Relaxed structures: Ge3Sn2SiN8

A uniaxial stress strained Ge3Sn2SiN8 along [100]. Positive strain is tensile. Indices refer to the conventional cell of the ordered crystal (Pm). The atoms and the rest of the lattice relaxed, so that the only stress is the imposed one.

Ge3Sn2SiN8 (Pm), +1% uniaxial strain along [100], relaxed in PBEsol (VASP):
{"group": "Pm", "cell": {"a": 8.242, "b": 3.151, "c": 8.252, "beta": 118.98}, "sites": [["Ge", "1a", 0.7512, 0, 0.1605], ["Ge", "1b", 0.2485, 0.5, 0.8439], ["Ge", "1b", 0.5937, 0.5, 0.771], ["N", "1a", 0.0004, 0, 0.3312], ["N", "1a", 0.3097, 0, 0.9834], ["N", "1a", 0.6459, 0, 0.3124], ["N", "1a", 0.6592, 0, 0.7002], ["N", "1b", 0.3424, 0.5, 0.2851], ["N", "1b", 0.3431, 0.5, 0.683], ["N", "1b", 0.6965, 0.5, 0.0259], ["N", "1b", 0.9984, 0.5, 0.6865], ["Si", "1a", 0.4074, 0, 0.2247], ["Sn", "1a", 0.8326, 0, 0.5872], ["Sn", "1b", 0.1712, 0.5, 0.405]]}

Ge3Sn2SiN8 (Pm), +2% uniaxial strain along [100], relaxed in PBEsol (VASP):
{"group": "Pm", "cell": {"a": 8.232, "b": 3.148, "c": 8.334, "beta": 119.36}, "sites": [["Ge", "1a", 0.751, 0, 0.1623], ["Ge", "1b", 0.2487, 0.5, 0.8424], ["Ge", "1b", 0.5968, 0.5, 0.7747], ["N", "1a", 0.0013, 0, 0.3321], ["N", "1a", 0.3088, 0, 0.9818], ["N", "1a", 0.6446, 0, 0.3118], ["N", "1a", 0.6631, 0, 0.7046], ["N", "1b", 0.3394, 0.5, 0.2821], ["N", "1b", 0.3446, 0.5, 0.6839], ["N", "1b", 0.6958, 0.5, 0.0277], ["N", "1b", 0.9979, 0.5, 0.6824], ["Si", "1a", 0.4044, 0, 0.2217], ["Sn", "1a", 0.8306, 0, 0.5861], ["Sn", "1b", 0.1729, 0.5, 0.4065]]}

Ge3Sn2SiN8 (Pm), +3% uniaxial strain along [100], relaxed in PBEsol (VASP):
{"group": "Pm", "cell": {"a": 8.221, "b": 3.145, "c": 8.354, "beta": 118.98}, "sites": [["Ge", "1a", 0.413, 0, 0.1639], ["Ge", "1b", 0.1783, 0.5, 0.7783], ["Ge", "1b", 0.5922, 0.5, 0.841], ["N", "1a", 0.0419, 0, 0.7087], ["N", "1a", 0.3307, 0, 0.333], ["N", "1a", 0.6678, 0, 0.311], ["N", "1a", 0.6727, 0, 0.9804], ["N", "1b", 0.3339, 0.5, 0.0293], ["N", "1b", 0.3389, 0.5, 0.685], ["N", "1b", 0.6812, 0.5, 0.6785], ["N", "1b", 0.9427, 0.5, 0.2792], ["Si", "1a", 0.8171, 0, 0.2187], ["Sn", "1a", 0.7563, 0, 0.5849], ["Sn", "1b", 0.2334, 0.5, 0.4081]]}

Ge3Sn2SiN8 (Pm), +3% uniaxial strain along [100], other dimensions held, relaxed in PBEsol (VASP):
{"group": "Pm", "cell": {"a": 8.309, "b": 3.154, "c": 8.416, "beta": 119.33}, "sites": [["Ge", "1a", 0.7532, 0, 0.1642], ["Ge", "1b", 0.2465, 0.5, 0.8407], ["Ge", "1b", 0.5956, 0.5, 0.7768], ["N", "1a", 0.0034, 0, 0.3294], ["N", "1a", 0.308, 0, 0.9811], ["N", "1a", 0.6456, 0, 0.312], ["N", "1a", 0.6624, 0, 0.7066], ["N", "1b", 0.3413, 0.5, 0.2819], ["N", "1b", 0.3438, 0.5, 0.684], ["N", "1b", 0.6953, 0.5, 0.0288], ["N", "1b", 0.9963, 0.5, 0.6806], ["Si", "1a", 0.4058, 0, 0.2205], ["Sn", "1a", 0.8281, 0, 0.5869], ["Sn", "1b", 0.1748, 0.5, 0.4064]]}
